Computed properties of TaW2ReS8 (P-6m2)

This crystal was modelled from TaW2MoS8 (P-6m2; itself made from MoS2 by substitution) by replacing Mo by Re.

Method
We optimised the atoms and lattice with plane-wave PBE+D3(BJ) in GPAW, keeping the symmetry.

Computing times, on virtual CPUs of a shared server
Method | k-points | One run
PBE+D3(BJ) (GPAW) | 12×12×2 | 2.5 min on 8 CPUs
TPSS (Quantum ESPRESSO) | 12×12×2 | not given
One run is the wall time to compute the 12-atom cell from scratch, at fixed geometry with those k-points, plus any analysis of its bands, orbitals and charges, which differs between methods.

A machine-learned potential finds that this structure, once disturbed, distorts and gains at least 15 meV per atom. The density of states is a broadened average over interpolated bands, and can be 20% or more from the value at the Fermi level itself. The formation energy's elemental references include the S8 molecule. The spins were started parallel, and another order may lie lower.

Structure
The crystal is hexagonal (P-6m2). Its primitive cell in fractional coordinates:
a, b, c = 3.205, 3.205, 23.841 Å; α, β, γ = 90°, 90°, 120°
S 0.3333 0.6667 0.1867
S 0.6667 0.3333 0.0671
S 0.3333 0.6667 0.3174
S 0.6667 0.3333 0.9329
S 0.3333 0.6667 0.6826
S 0.6667 0.3333 0.5632
S 0.3333 0.6667 0.8133
S 0.6667 0.3333 0.4368
Re 0.3333 0.6667 0.5
Ta 0.3333 0.6667 0
W 0.6667 0.3333 0.2522
W 0.6667 0.3333 0.7478

Properties
Property | PBE+D3(BJ)
Formation energy (eV/atom) | −0.870
Spin moment per atom (μB) | 0.05
Volume per atom (Å³) | 17.67
Density of states within 0.4 eV of E_F (states/eV per atom) | 0.37

It has no band gap in PBE+D3(BJ), and the states at the Fermi level are mainly Re d and Ta d.